Relaxed structures: Ti2PtPdSi4

Biaxial strain was applied to Ti2PtPdSi4 in the (100) plane. Positive strain is tensile. Indices refer to the conventional cell of the ordered crystal (Pm). The atoms and the rest of the lattice relaxed, so that the only stress is the imposed one.

Ti2PtPdSi4 (Pm), relaxed in PBE (GPAW):
{"group": "Pm", "cell": {"a": 5.522, "b": 3.746, "c": 6.078, "beta": 90.79}, "sites": [["Pd", "1b", 0.1926, 0.5, 0.0027], ["Pt", "1a", 0.8032, 0, 0.9951], ["Si", "1a", 0.1554, 0, 0.7292], ["Si", "1a", 0.4157, 0, 0.1825], ["Si", "1b", 0.5803, 0.5, 0.819], ["Si", "1b", 0.847, 0.5, 0.2701], ["Ti", "1a", 0.7164, 0, 0.5265], ["Ti", "1b", 0.2894, 0.5, 0.4748]]}

Ti2PtPdSi4 (Pm), relaxed in rVV10 (VASP):
{"group": "Pm", "cell": {"a": 5.613, "b": 3.754, "c": 6.092, "beta": 90.66}, "sites": [["Pd", "1b", 0.1948, 0.5, 0.0027], ["Pt", "1a", 0.8009, 0, 0.9952], ["Si", "1a", 0.1473, 0, 0.726], ["Si", "1a", 0.4169, 0, 0.1844], ["Si", "1b", 0.5792, 0.5, 0.8174], ["Si", "1b", 0.8555, 0.5, 0.2732], ["Ti", "1a", 0.7141, 0, 0.5246], ["Ti", "1b", 0.2914, 0.5, 0.4765]]}

Ti2PtPdSi4 (Pm), relaxed in TPSS (VASP):
{"group": "Pm", "cell": {"a": 5.339, "b": 3.773, "c": 6.06, "beta": 90.92}, "sites": [["Pd", "1b", 0.1905, 0.5, 0.0003], ["Pt", "1a", 0.8048, 0, 0.9976], ["Si", "1a", 0.1752, 0, 0.7294], ["Si", "1a", 0.4074, 0, 0.1843], ["Si", "1b", 0.588, 0.5, 0.8166], ["Si", "1b", 0.8272, 0.5, 0.2703], ["Ti", "1a", 0.7192, 0, 0.5301], ["Ti", "1b", 0.2876, 0.5, 0.4714]]}

Ti2PtPdSi4 (Pm), relaxed in WC (SIESTA):
{"group": "Pm", "cell": {"a": 5.394, "b": 3.74, "c": 6.064, "beta": 90.96}, "sites": [["Pd", "1b", 0.1908, 0.5, 0.0029], ["Pt", "1a", 0.8047, 0, 0.9949], ["Si", "1a", 0.1676, 0, 0.7289], ["Si", "1a", 0.4122, 0, 0.1843], ["Si", "1b", 0.5824, 0.5, 0.8166], ["Si", "1b", 0.8354, 0.5, 0.2708], ["Ti", "1a", 0.719, 0, 0.5296], ["Ti", "1b", 0.2878, 0.5, 0.4719]]}

Ti2PtPdSi4 (Pm), -1.2% biaxial strain in the (100) plane, relaxed in PBE (GPAW):
{"group": "Pm", "cell": {"a": 5.635, "b": 3.701, "c": 6.005, "beta": 90.89}, "sites": [["Pd", "1b", 0.1931, 0.5, 0.0021], ["Pt", "1a", 0.803, 0, 0.9958], ["Si", "1a", 0.1442, 0, 0.7275], ["Si", "1a", 0.4198, 0, 0.1804], ["Si", "1b", 0.5764, 0.5, 0.8212], ["Si", "1b", 0.8584, 0.5, 0.2718], ["Ti", "1a", 0.7156, 0, 0.5247], ["Ti", "1b", 0.2895, 0.5, 0.4764]]}

Ti2PtPdSi4 (Pm), -1.2% biaxial strain in the (100) plane, relaxed in rVV10 (VASP):
{"group": "Pm", "cell": {"a": 5.772, "b": 3.707, "c": 6.019, "beta": 90.74}, "sites": [["Pd", "1b", 0.1975, 0.5, 0.0017], ["Pt", "1a", 0.7983, 0, 0.9961], ["Si", "1a", 0.1321, 0, 0.7256], ["Si", "1a", 0.4213, 0, 0.1853], ["Si", "1b", 0.5753, 0.5, 0.8172], ["Si", "1b", 0.8705, 0.5, 0.2735], ["Ti", "1a", 0.7188, 0, 0.5204], ["Ti", "1b", 0.2862, 0.5, 0.4803]]}

Ti2PtPdSi4 (Pm), -1.2% biaxial strain in the (100) plane, relaxed in WC (SIESTA):
{"group": "Pm", "cell": {"a": 5.505, "b": 3.695, "c": 5.992, "beta": 91.07}, "sites": [["Pd", "1b", 0.1905, 0.5, 0.0026], ["Pt", "1a", 0.8053, 0, 0.9951], ["Si", "1a", 0.156, 0, 0.7273], ["Si", "1a", 0.4175, 0, 0.181], ["Si", "1b", 0.5773, 0.5, 0.8201], ["Si", "1b", 0.8475, 0.5, 0.2724], ["Ti", "1a", 0.7162, 0, 0.5282], ["Ti", "1b", 0.2897, 0.5, 0.4732]]}

Ti2PtPdSi4 (Pm), -2.4% biaxial strain in the (100) plane, relaxed in PBE (GPAW):
{"group": "Pm", "cell": {"a": 5.78, "b": 3.657, "c": 5.932, "beta": 90.93}, "sites": [["Pd", "1b", 0.1954, 0.5, 0.0013], ["Pt", "1a", 0.8009, 0, 0.9965], ["Si", "1a", 0.1307, 0, 0.7259], ["Si", "1a", 0.4239, 0, 0.1805], ["Si", "1b", 0.5729, 0.5, 0.8216], ["Si", "1b", 0.8717, 0.5, 0.2734], ["Ti", "1a", 0.7177, 0, 0.5216], ["Ti", "1b", 0.2867, 0.5, 0.4791]]}

Ti2PtPdSi4 (Pm), -2.4% biaxial strain in the (100) plane, relaxed in rVV10 (VASP):
{"group": "Pm", "cell": {"a": 5.903, "b": 3.662, "c": 5.946, "beta": 90.76}, "sites": [["Pd", "1b", 0.1998, 0.5, 0.0012], ["Pt", "1a", 0.7965, 0, 0.9965], ["Si", "1a", 0.1216, 0, 0.7241], ["Si", "1a", 0.4252, 0, 0.186], ["Si", "1b", 0.572, 0.5, 0.8168], ["Si", "1b", 0.8807, 0.5, 0.2749], ["Ti", "1a", 0.7194, 0, 0.5185], ["Ti", "1b", 0.2847, 0.5, 0.4819]]}

Ti2PtPdSi4 (Pm), -2.4% biaxial strain in the (100) plane, relaxed in WC (SIESTA):
{"group": "Pm", "cell": {"a": 5.627, "b": 3.65, "c": 5.919, "beta": 91.13}, "sites": [["Pd", "1b", 0.1912, 0.5, 0.0018], ["Pt", "1a", 0.8049, 0, 0.9959], ["Si", "1a", 0.1432, 0, 0.725], ["Si", "1a", 0.4216, 0, 0.1788], ["Si", "1b", 0.5736, 0.5, 0.8226], ["Si", "1b", 0.8605, 0.5, 0.2748], ["Ti", "1a", 0.7148, 0, 0.5261], ["Ti", "1b", 0.2902, 0.5, 0.475]]}

Ti2PtPdSi4 (Pm), -3.6% biaxial strain in the (100) plane, relaxed in PBE (GPAW):
{"group": "Pm", "cell": {"a": 5.859, "b": 3.612, "c": 5.916, "beta": 90.91}, "sites": [["Pd", "1b", 0.0008, 0.5, 0.198], ["Pt", "1a", 0.9971, 0, 0.7989], ["Si", "1a", 0.1808, 0, 0.4277], ["Si", "1a", 0.7236, 0, 0.1194], ["Si", "1b", 0.2756, 0.5, 0.8827], ["Si", "1b", 0.8216, 0.5, 0.5699], ["Ti", "1a", 0.5197, 0, 0.717], ["Ti", "1b", 0.4807, 0.5, 0.2865]]}

Ti2PtPdSi4 (Pm), -3.6% biaxial strain in the (100) plane, relaxed in rVV10 (VASP):
{"group": "Pm", "cell": {"a": 5.873, "b": 3.617, "c": 6.066, "beta": 90.7}, "sites": [["Pd", "1b", 0.0009, 0.5, 0.2047], ["Pt", "1a", 0.9969, 0, 0.7925], ["Si", "1a", 0.1883, 0, 0.4288], ["Si", "1a", 0.7238, 0, 0.1092], ["Si", "1b", 0.2753, 0.5, 0.8925], ["Si", "1b", 0.8146, 0.5, 0.5693], ["Ti", "1a", 0.5154, 0, 0.7203], ["Ti", "1b", 0.4848, 0.5, 0.2827]]}

Ti2PtPdSi4 (Pm), -3.6% biaxial strain in the (100) plane, relaxed in TPSS (VASP):
{"group": "Pm", "cell": {"a": 5.695, "b": 3.638, "c": 5.842, "beta": 91.12}, "sites": [["Pd", "1b", 0.1905, 0.5, 0.9999], ["Pt", "1a", 0.806, 0, 0.9982], ["Si", "1a", 0.1371, 0, 0.7222], ["Si", "1a", 0.4231, 0, 0.175], ["Si", "1b", 0.5733, 0.5, 0.8263], ["Si", "1b", 0.866, 0.5, 0.2776], ["Ti", "1a", 0.7109, 0, 0.5253], ["Ti", "1b", 0.2931, 0.5, 0.4753]]}

Ti2PtPdSi4 (Pm), -3.6% biaxial strain in the (100) plane, relaxed in WC (SIESTA):
{"group": "Pm", "cell": {"a": 5.773, "b": 3.605, "c": 5.847, "beta": 91.11}, "sites": [["Pd", "1b", 0.1934, 0.5, 0.0011], ["Pt", "1a", 0.8028, 0, 0.9967], ["Si", "1a", 0.1294, 0, 0.7227], ["Si", "1a", 0.4256, 0, 0.1788], ["Si", "1b", 0.5704, 0.5, 0.823], ["Si", "1b", 0.8741, 0.5, 0.2771], ["Ti", "1a", 0.716, 0, 0.5231], ["Ti", "1b", 0.2883, 0.5, 0.4775]]}

Ti2PtPdSi4 (Pm), -3.6% biaxial strain in the (100) plane, other dimensions held, relaxed in PBE (GPAW):
{"group": "Pm", "cell": {"a": 5.521, "b": 3.612, "c": 5.859, "beta": 90.76}, "sites": [["Pd", "1b", 0.1904, 0.5, 0.0016], ["Pt", "1a", 0.8064, 0, 0.9967], ["Si", "1a", 0.1472, 0, 0.7228], ["Si", "1a", 0.42, 0, 0.1797], ["Si", "1b", 0.575, 0.5, 0.8211], ["Si", "1b", 0.8566, 0.5, 0.2774], ["Ti", "1a", 0.7131, 0, 0.5273], ["Ti", "1b", 0.2913, 0.5, 0.4734]]}

Ti2PtPdSi4 (Pm), -3.6% biaxial strain in the (100) plane, other dimensions held, relaxed in rVV10 (VASP):
{"group": "Pm", "cell": {"a": 5.617, "b": 3.617, "c": 5.873, "beta": 90.63}, "sites": [["Pd", "1b", 0.1926, 0.5, 0.0012], ["Pt", "1a", 0.8041, 0, 0.997], ["Si", "1a", 0.1385, 0, 0.7196], ["Si", "1a", 0.4213, 0, 0.1813], ["Si", "1b", 0.574, 0.5, 0.8198], ["Si", "1b", 0.8657, 0.5, 0.2806], ["Ti", "1a", 0.7116, 0, 0.525], ["Ti", "1b", 0.2924, 0.5, 0.4755]]}

Ti2PtPdSi4 (Pm), -3.6% biaxial strain in the (100) plane, other dimensions held, relaxed in WC (SIESTA):
{"group": "Pm", "cell": {"a": 5.392, "b": 3.605, "c": 5.847, "beta": 90.92}, "sites": [["Pd", "1b", 0.1885, 0.5, 0.0022], ["Pt", "1a", 0.8081, 0, 0.9961], ["Si", "1a", 0.1614, 0, 0.7237], ["Si", "1a", 0.4178, 0, 0.182], ["Si", "1b", 0.5758, 0.5, 0.8184], ["Si", "1b", 0.8429, 0.5, 0.2767], ["Ti", "1a", 0.7168, 0, 0.5307], ["Ti", "1b", 0.2886, 0.5, 0.4703]]}
